Relaxed structures: GeBiSbTe4

In GeBiSbTe4, every Te atom was replaced by S or Se. Each began in the structure of GeBiSbTe4, and the atoms and the lattice relaxed within its symmetry.

GeBiSbTe4 (Cm), relaxed in rev-vdW-DF2 (VASP):
{"group": "Cm", "cell": {"a": 27.745, "b": 4.319, "c": 7.486, "beta": 95.17}, "sites": [["Bi", "2a", 0.1404, 0.5, 0.2128], ["Bi", "2a", 0.4979, 0.5, 0.0007], ["Ge", "2a", 0.3544, 0.5, 0.2861], ["Ge", "2a", 0.3545, 0, 0.7837], ["Sb", "2a", 0.1456, 0, 0.717], ["Sb", "2a", 0.4922, 0, 0.4959], ["Te", "2a", 0.066, 0, 0.3635], ["Te", "2a", 0.0684, 0.5, 0.8475], ["Te", "2a", 0.2056, 0, 0.065], ["Te", "2a", 0.206, 0.5, 0.5722], ["Te", "2a", 0.3029, 0, 0.4346], ["Te", "2a", 0.3045, 0.5, 0.9342], ["Te", "2a", 0.4308, 0.5, 0.6404], ["Te", "2a", 0.4308, 0, 0.1464]]}

GeBiSbTe4 (Cm), relaxed in optB88-vdW (SIESTA):
{"group": "Cm", "cell": {"a": 28.106, "b": 4.371, "c": 7.566, "beta": 95.08}, "sites": [["Bi", "2a", 0.1403, 0.5, 0.2133], ["Bi", "2a", 0.4989, 0.5, 0.0008], ["Ge", "2a", 0.3532, 0, 0.7832], ["Ge", "2a", 0.3534, 0.5, 0.2852], ["Sb", "2a", 0.1467, 0, 0.7171], ["Sb", "2a", 0.4922, 0, 0.4956], ["Te", "2a", 0.0662, 0, 0.3632], ["Te", "2a", 0.0687, 0.5, 0.848], ["Te", "2a", 0.2055, 0, 0.0664], ["Te", "2a", 0.2066, 0.5, 0.5712], ["Te", "2a", 0.3021, 0, 0.4345], ["Te", "2a", 0.3033, 0.5, 0.9338], ["Te", "2a", 0.4314, 0.5, 0.6419], ["Te", "2a", 0.4316, 0, 0.1458]]}

GeBiSbS4 (Cm), relaxed in optB88-vdW (SIESTA):
{"group": "Cm", "cell": {"a": 25.255, "b": 3.975, "c": 6.892, "beta": 95.13}, "sites": [["Bi", "2a", 0.1436, 0.5, 0.2143], ["Bi", "2a", 0.4986, 0.5, 0.9996], ["Ge", "2a", 0.3481, 0.5, 0.2847], ["Ge", "2a", 0.3494, 0, 0.7807], ["S", "2a", 0.0675, 0, 0.3555], ["S", "2a", 0.0695, 0.5, 0.857], ["S", "2a", 0.2046, 0, 0.0575], ["S", "2a", 0.205, 0.5, 0.5791], ["S", "2a", 0.3001, 0, 0.4363], ["S", "2a", 0.3028, 0.5, 0.9318], ["S", "2a", 0.4346, 0.5, 0.6351], ["S", "2a", 0.4346, 0, 0.1553], ["Sb", "2a", 0.1479, 0, 0.7183], ["Sb", "2a", 0.4937, 0, 0.4949]]}

GeBiSbSe4 (Cm), relaxed in optB88-vdW (SIESTA):
{"group": "Cm", "cell": {"a": 26.43, "b": 4.127, "c": 7.144, "beta": 95.08}, "sites": [["Bi", "2a", 0.0008, 0, 0.9994], ["Bi", "2a", 0.3575, 0, 0.787], ["Ge", "2a", 0.1498, 0.5, 0.2172], ["Ge", "2a", 0.1504, 0, 0.7149], ["Sb", "2a", 0.0065, 0.5, 0.5042], ["Sb", "2a", 0.3525, 0.5, 0.2829], ["Se", "2a", 0.066, 0.5, 0.8495], ["Se", "2a", 0.0661, 0, 0.3605], ["Se", "2a", 0.198, 0, 0.0667], ["Se", "2a", 0.1999, 0.5, 0.5647], ["Se", "2a", 0.2943, 0, 0.4258], ["Se", "2a", 0.2948, 0.5, 0.9387], ["Se", "2a", 0.4307, 0, 0.1481], ["Se", "2a", 0.4326, 0.5, 0.6404]]}
